Crystal record: Ni12In2AlGa (I4/mmm)

This crystal was built from Ni6InGa (P4/mmm) by replacing 50% of the Ga by Al in an ordered pattern.

We optimised the atoms and lattice with plane-wave PBEsol in VASP, keeping the symmetry. We then ran r2SCAN (VASP) on the result. For comparison we relaxed it with the machine-learned potential SevenNet-l3i5.

Computing times, on virtual CPUs of a shared Intel Xeon server
Method | k-points | One run
PBEsol (VASP) | 7×7×7 | not given
r2SCAN (VASP) | 7×7×7 | not given
SevenNet-l3i5 | n/a | 1 s on 1 CPU
PBEsol+DMFT (w2dynamics) | 8×8×8 | 13 min on 16 CPUs
One run is the wall time to compute the 16-atom cell from scratch, at fixed geometry with those k-points, plus any analysis of its bands, orbitals and charges, which differs between methods. DMFT's k-points and times are for primitive cells, which can have fewer atoms, and one run covers its bands and all the iterations of its loop.

The spins were started parallel, and another order may lie lower. The k-mesh alone can make changes of about 3% in the density of states, so its trend here is hardly resolved.

The crystal is tetragonal (I4/mmm). Its primitive cell in extended XYZ format, in Å:
16
Lattice="-3.6213 3.6213 0 -3.6213 -3.6213 0 3.6213 0 7.1506" pbc="T T T"
Ni 0 0 0
Ni -3.621 0 0
Ni 0 0 3.575
Ni -3.621 0 3.575
Ni -3.621 -1.811 1.896
Ni -3.621 1.811 1.896
Ni 0 1.811 5.255
Ni 0 -1.811 5.255
Ni -5.432 0 1.896
Ni -1.811 0 1.896
Ni 1.811 0 5.255
Ni -1.811 0 5.255
Al -1.811 -1.811 3.575
Ga -1.811 1.811 3.575
In -1.811 -1.811 0.008
In -1.811 -1.811 7.142

Property | Method and value
Formation energy (eV/atom) | PBEsol gives −0.226, SevenNet-l3i5 gives −0.227
Spin moment per atom (μB) | PBEsol gives 0.17, r2SCAN gives 0.21
Volume per atom (Å³) | PBEsol gives 11.72, SevenNet-l3i5 gives 12.18
Bulk modulus (GPa) | SevenNet-l3i5 gives 170

It has no band gap in PBEsol, and the states at the Fermi level are mainly Ni d. Dynamical mean-field theory (PBEsol+DMFT in w2dynamics; U = 8.5 eV and J = 0.93 eV on Ni d) describes the paramagnet at 600 K. Such results depend on U and J. The paramagnet is a Fermi liquid. It has a mass enhancement of 1.8 and no large unscreened d moment.

At 0 K, SevenNet-l3i5 finds no imaginary vibration in a supercell of 64 atoms.